Relaxed structures: Mg11YCu

One point defect at a time was put into Mg11YCu: Cu-on-Mg antisite (next to 1 Cu, 12 Mg and 1 Y); Y-on-Cu antisite. The perfect cell has 52 atoms. Its lattice was held, and the atoms relaxed.

Mg11YCu (C2/m), relaxed in PBEsol:
{"group": "C2/m", "cell": {"a": 5.716, "b": 14.101, "c": 7.57, "beta": 111.0}, "sites": [["Cu", "2d", 0, 0.5, 0.5], ["Mg", "2c", 0, 0, 0.5], ["Mg", "4e", 0.25, 0.25, 0], ["Mg", "8j", 0.0968, 0.3975, 0.2183], ["Mg", "8j", 0.1866, 0.1689, 0.3564], ["Y", "2a", 0, 0, 0]]}

A neutral Cu-on-Mg antisite (next to 1 Cu, 12 Mg and 1 Y) in Mg11YCu (C2/m), 52-atom cell, relaxed in r2SCAN (doubtful: a reported test of magnetic order or of stability may not show what is said of it):
52
Lattice="11.4566 0 -0.0147 -5.5683 -7.0884 7.1059 5.5683 -7.0884 -7.1059" pbc="T T T"
Mg 8.383 -8.414 -5.617
Mg 14.145 -5.62 -5.593
Mg 14.204 -8.516 -5.535
Mg 7.681 -5.492 -5.109
Mg 11.452 -9.471 -4.589
Mg 11.447 -4.665 -4.567
Mg 5.761 -9.562 -4.545
Mg 4.695 -6.892 -3.905
Cu 12.768 -7.071 -3.642
Mg 9.972 -7.046 -3.625
Cu 7.345 -7.257 -3.163
Mg 8.54 -9.555 -2.563
Mg 2.916 -4.775 -2.587
Mg 2.821 -9.352 -2.533
Mg 8.699 -4.626 -2.422
Mg 11.505 -8.532 -1.587
Mg 5.859 -5.59 -1.622
Mg 11.573 -5.627 -1.588
Mg 5.673 -8.551 -1.535
Mg 7.085 -10.679 -0.051
Mg 9.96 -10.608 -0.065
Y 8.567 -7.105 -0.086
Mg 1.335 -10.643 0.031
Mg 1.521 -3.591 -0.011
Mg 4.372 -3.502 0.007
Mg 7.227 -3.546 0.019
Mg 10.11 -3.496 0.034
Y 5.774 -0.043 -0.036
Mg 4.206 -10.724 0.106
Y 2.866 -7.095 0.076
Mg -0.03 -5.663 1.544
Mg 5.71 -5.649 1.529
Mg -0.08 -8.59 1.564
Mg 5.684 -8.579 1.559
Cu -0.499 -11.449 2.284
Mg 8.68 -9.558 2.494
Mg 2.972 -4.716 2.514
Mg 2.952 -9.481 2.571
Mg 8.711 -4.665 2.572
Cu 4.376 -7.097 3.538
Mg 7.251 -7.098 3.541
Cu -1.365 -7.084 3.569
Mg 1.461 -7.117 3.57
Mg 0.109 -9.717 4.4
Mg 5.764 -4.67 4.527
Mg 5.806 -9.506 4.562
Mg -0.05 -4.728 4.597
Mg -2.616 -8.613 5.481
Mg 3.067 -8.553 5.537
Mg 3.025 -5.631 5.496
Mg -2.746 -5.715 5.691
Y 5.817 -7.07 6.988

A neutral Cu-on-Mg antisite (next to 1 Cu, 12 Mg and 1 Y) in Mg11YCu (C2/m), 52-atom cell, relaxed in PBEsol (doubtful: a reported test of magnetic order or of stability may not show what is said of it):
52
Lattice="11.4325 0 -0.0192 -5.5594 -7.0507 7.0763 5.5594 -7.0507 -7.0763" pbc="T T T"
Mg 8.334 -8.297 -5.639
Mg 14.129 -5.603 -5.591
Mg 14.194 -8.47 -5.513
Mg 7.521 -5.426 -5.031
Mg 11.44 -9.41 -4.573
Mg 11.471 -4.637 -4.555
Mg 5.766 -9.528 -4.523
Mg 4.768 -6.838 -3.942
Mg 9.954 -6.985 -3.658
Cu 12.71 -7.032 -3.668
Cu 7.371 -7.197 -3.084
Mg 8.536 -9.502 -2.571
Mg 2.929 -4.794 -2.583
Mg 2.822 -9.242 -2.524
Mg 8.677 -4.611 -2.404
Mg 11.474 -8.473 -1.592
Mg 5.83 -5.568 -1.59
Mg 11.557 -5.596 -1.596
Mg 5.648 -8.504 -1.528
Mg 7.078 -10.619 -0.07
Mg 9.948 -10.555 -0.083
Y 8.538 -7.073 -0.105
Mg 1.35 -10.566 0.002
Mg 1.528 -3.582 -0.013
Mg 4.37 -3.462 0.027
Mg 7.22 -3.536 0.03
Mg 10.098 -3.477 0.03
Y 5.795 -0.056 -0.037
Mg 4.207 -10.704 0.129
Y 2.849 -7.062 0.099
Mg 5.673 -8.534 1.542
Mg -0.037 -5.648 1.527
Mg 5.692 -5.627 1.521
Mg -0.086 -8.555 1.559
Cu -0.572 -11.337 2.304
Mg 8.658 -9.507 2.471
Mg 2.965 -4.709 2.499
Mg 2.952 -9.428 2.558
Mg 8.702 -4.642 2.574
Cu 4.374 -7.066 3.528
Mg 7.241 -7.061 3.524
Mg 1.45 -7.085 3.556
Cu -1.367 -7.047 3.553
Mg 0.118 -9.671 4.393
Mg 5.783 -9.45 4.536
Mg 5.75 -4.654 4.501
Mg -0.073 -4.726 4.589
Mg -2.601 -8.589 5.442
Mg 3.055 -8.512 5.516
Mg 3.018 -5.608 5.466
Mg -2.743 -5.732 5.725
Y 5.782 -7.042 6.917

A neutral Y-on-Cu antisite in Mg11YCu (C2/m), 52-atom cell, relaxed in r2SCAN:
{"group": "C2/m", "cell": {"a": 18.055, "b": 14.177, "c": 11.457, "beta": 128.16}, "sites": [["Cu", "2c", 0, 0, 0.5], ["Cu", "4i", 0.0045, 0.5, 0.2561], ["Mg", "2b", 0, 0.5, 0], ["Mg", "2d", 0, 0.5, 0.5], ["Mg", "4e", 0.25, 0.25, 0], ["Mg", "4f", 0.25, 0.25, 0.5], ["Mg", "4i", 0.0093, 0, 0.7403], ["Mg", "8j", 0.0706, 0.1745, 0.6874], ["Mg", "8j", 0.072, 0.3298, 0.947], ["Mg", "8j", 0.0743, 0.331, 0.4458], ["Mg", "8j", 0.0754, 0.1777, 0.2111], ["Mg", "8j", 0.1358, 0.3961, 0.7704], ["Mg", "8j", 0.1403, 0.1028, 0.5228], ["Mg", "8j", 0.1421, 0.398, 0.2741], ["Mg", "8j", 0.1505, 0.1064, 0.0189], ["Mg", "8j", 0.2497, 0.2485, 0.2505], ["Y", "2a", 0, 0, 0], ["Y", "4i", 0.2488, 0, 0.3697], ["Y", "4i", 0.2497, 0.5, 0.1287]]}

A neutral Y-on-Cu antisite in Mg11YCu (C2/m), 52-atom cell, relaxed in PBEsol:
{"group": "C2/m", "cell": {"a": 17.998, "b": 14.101, "c": 11.433, "beta": 128.25}, "sites": [["Cu", "2c", 0, 0, 0.5], ["Cu", "4i", 0.0045, 0.5, 0.256], ["Mg", "2b", 0, 0.5, 0], ["Mg", "2d", 0, 0.5, 0.5], ["Mg", "4e", 0.25, 0.25, 0], ["Mg", "4f", 0.25, 0.25, 0.5], ["Mg", "4i", 0.009, 0, 0.741], ["Mg", "8j", 0.0707, 0.1741, 0.6867], ["Mg", "8j", 0.0722, 0.331, 0.9462], ["Mg", "8j", 0.0745, 0.3318, 0.4453], ["Mg", "8j", 0.0751, 0.1771, 0.2097], ["Mg", "8j", 0.1364, 0.3965, 0.7707], ["Mg", "8j", 0.1407, 0.1025, 0.5233], ["Mg", "8j", 0.1425, 0.3983, 0.2744], ["Mg", "8j", 0.1503, 0.1061, 0.0192], ["Mg", "8j", 0.2497, 0.2485, 0.2504], ["Y", "2a", 0, 0, 0], ["Y", "4i", 0.2481, 0, 0.3689], ["Y", "4i", 0.2499, 0, 0.8709]]}
